Relaxed structures: CsBiF4

Shear strain was applied to CsBiF4 between [0001] and [1-100]. The strain is the decrease of the right angle between them, in hundredths of a radian. Indices refer to the conventional cell of the ordered crystal (R-3m). Only the atoms relaxed in the strained cells.

CsBiF4 (R-3m), unstable to distortion according to a learned potential, relaxed in LAK (VASP):
{"group": "R-3m", "cell": {"a": 4.209, "c": 23.347}, "sites": [["Bi", "3b", 0, 0, 0.5], ["Cs", "3a", 0, 0, 0], ["F", "6c", 0, 0, 0.1479], ["F", "6c", 0, 0, 0.4037]]}

CsBiF4 (R-3m), unstable to distortion according to a learned potential, relaxed in LDA (CP2K):
{"group": "R-3m", "cell": {"a": 4.166, "c": 22.602}, "sites": [["Bi", "3b", 0, 0, 0.5], ["Cs", "3a", 0, 0, 0], ["F", "6c", 0, 0, 0.1476], ["F", "6c", 0, 0, 0.4017]]}

CsBiF4 (R-3m), +0.75% shear strain between [0001] and [1-100], relaxed in r2SCAN (VASP):
{"group": "C2/m", "cell": {"a": 7.265, "b": 4.194, "c": 8.149, "beta": 106.86}, "sites": [["Bi", "2d", 0, 0.5, 0.5], ["Cs", "2a", 0, 0, 0], ["F", "4i", 0.0958, 0.5, 0.7869], ["F", "4i", 0.1484, 0, 0.4441]]}

CsBiF4 (R-3m), +0.75% shear strain between [0001] and [1-100], relaxed in PBEsol (GPAW):
{"group": "C2/m", "cell": {"a": 7.252, "b": 4.187, "c": 8.069, "beta": 107.0}, "sites": [["Bi", "2d", 0, 0.5, 0.5], ["Cs", "2a", 0, 0, 0], ["F", "4i", 0.0965, 0.5, 0.7893], ["F", "4i", 0.1488, 0, 0.4454]]}

CsBiF4 (R-3m), +0.75% shear strain between [0001] and [1-100], relaxed in LDA (CP2K):
{"group": "C2/m", "cell": {"a": 7.216, "b": 4.166, "c": 7.892, "beta": 107.32}, "sites": [["Bi", "2d", 0, 0.5, 0.5], ["Cs", "2a", 0, 0, 0], ["F", "4i", 0.0985, 0.5, 0.7949], ["F", "4i", 0.1479, 0, 0.4427]]}

CsBiF4 (R-3m), +1.5% shear strain between [0001] and [1-100], relaxed in r2SCAN (VASP):
{"group": "C2/m", "cell": {"a": 7.265, "b": 4.194, "c": 8.132, "beta": 106.46}, "sites": [["Bi", "2d", 0, 0.5, 0.5], ["Cs", "2a", 0, 0, 0], ["F", "4i", 0.0959, 0.5, 0.7869], ["F", "4i", 0.1487, 0, 0.4442]]}

CsBiF4 (R-3m), +1.5% shear strain between [0001] and [1-100], relaxed in PBEsol (GPAW):
{"group": "C2/m", "cell": {"a": 7.253, "b": 4.187, "c": 8.051, "beta": 106.61}, "sites": [["Bi", "2d", 0, 0.5, 0.5], ["Cs", "2a", 0, 0, 0], ["F", "4i", 0.0966, 0.5, 0.7893], ["F", "4i", 0.1491, 0, 0.4454]]}

CsBiF4 (R-3m), +1.5% shear strain between [0001] and [1-100], relaxed in LDA (CP2K):
{"group": "C2/m", "cell": {"a": 7.216, "b": 4.166, "c": 7.874, "beta": 106.93}, "sites": [["Bi", "2d", 0, 0.5, 0.5], ["Cs", "2a", 0, 0, 0], ["F", "4i", 0.0989, 0.5, 0.7949], ["F", "4i", 0.1482, 0, 0.4428]]}

CsBiF4 (R-3m), +2.25% shear strain between [0001] and [1-100], relaxed in r2SCAN (VASP):
{"group": "C2/m", "cell": {"a": 7.265, "b": 4.194, "c": 8.115, "beta": 106.07}, "sites": [["Bi", "2d", 0, 0.5, 0.5], ["Cs", "2a", 0, 0, 0], ["F", "4i", 0.096, 0.5, 0.7869], ["F", "4i", 0.149, 0, 0.4442]]}

CsBiF4 (R-3m), +2.25% shear strain between [0001] and [1-100], relaxed in PBEsol (GPAW):
{"group": "C2/m", "cell": {"a": 7.253, "b": 4.187, "c": 8.034, "beta": 106.22}, "sites": [["Bi", "2d", 0, 0.5, 0.5], ["Cs", "2a", 0, 0, 0], ["F", "4i", 0.0966, 0.5, 0.7892], ["F", "4i", 0.1494, 0, 0.4455]]}

CsBiF4 (R-3m), +2.25% shear strain between [0001] and [1-100], relaxed in LAK (VASP):
{"group": "C2/m", "cell": {"a": 7.29, "b": 4.209, "c": 8.101, "beta": 106.16}, "sites": [["Bi", "2d", 0, 0.5, 0.5], ["Cs", "2a", 0, 0, 0], ["F", "4i", 0.0972, 0.5, 0.7889], ["F", "4i", 0.1488, 0, 0.4437]]}

CsBiF4 (R-3m), +2.25% shear strain between [0001] and [1-100], relaxed in LDA (CP2K):
{"group": "C2/m", "cell": {"a": 7.217, "b": 4.166, "c": 7.857, "beta": 106.53}, "sites": [["Bi", "2d", 0, 0.5, 0.5], ["Cs", "2a", 0, 0, 0], ["F", "4i", 0.0993, 0.5, 0.7949], ["F", "4i", 0.1486, 0, 0.4428]]}
